Mg3Cd2ZnS6 (P-4m2)

Mg3Cd2ZnS6 was modelled from Mg3Cd2ZnTe6 (P-4m2; itself made from MgCdTe2 by substitution) by replacing Te by S.

How was it computed?
VASP relaxed the cell in HSE06, with PBE PAW potentials (Mg, S, Zn, Cd), a 450 eV cutoff, Gaussian smearing of 0.02 eV, 25% exact exchange screened at 0.2 1/Å, and energies, forces and stresses corrected to twice the k-points along each axis by r2SCAN's change. A copy was also relaxed with r2SCAN (VASP) and the machine-learned potential PET-MAD-S 1.6.

Computing times, on virtual CPUs of a shared AMD EPYC server
Method | k-points | One run
HSE06 (VASP) | 4×4×1 | not given
r2SCAN (VASP) | 6×6×2 | not given
GLLB-SC (GPAW) | 6×6×2 | 2 min on 2 CPUs
HSEsol (VASP) | 4×4×1 | not given
PET-MAD-S 1.6 | n/a | under 1 s on 1 CPU
One run is the wall time to compute the 12-atom cell from scratch, at fixed geometry with those k-points, plus any analysis of its bands, orbitals and charges, which differs between methods. Semilocal runs correct the energies, forces and stresses of HSE06 (VASP) and HSEsol (VASP) for a coarse k-mesh, and a single run's time leaves them out.

The formation energy's elemental references include the S8 molecule. The HSE06 k-mesh is coarse, which can put its gap about 0.05 eV off.

Where are the atoms?
The crystal is tetragonal, P-4m2 (No. 115), with a = 4.026 Å, c = 17.083 Å. Its sites are Mg 1b (1/2, 1/2, 0), 2f (1/2, 1/2, 0.3436); Zn 1d (0, 0, 1/2); Cd 2e (0, 0, 0.1718); S 2g (1/2, 0, 0.0813), 2g (0, 1/2, 0.2624), 2g (1/2, 0, 0.4251).

What does the calculation predict?
Property | Method and value
Band gap (eV) | HSE06 gives 3.32, r2SCAN gives 2.77
Formation energy (eV/atom) | HSE06 gives −1.170, r2SCAN gives −1.247, PET-MAD-S 1.6 gives −1.277
Volume per atom (Å³) | HSE06 gives 23.08, r2SCAN gives 22.96, PET-MAD-S 1.6 gives 22.97
Bulk modulus (GPa) | PET-MAD-S 1.6 gives 62

In HSE06 the gap is direct; the valence edge is mainly S p; the conduction edge is mainly S s and Cd s.

What is known of its stability?
At 0 K, BEEF-vdW in the program VASP finds no imaginary vibration at the zone centre.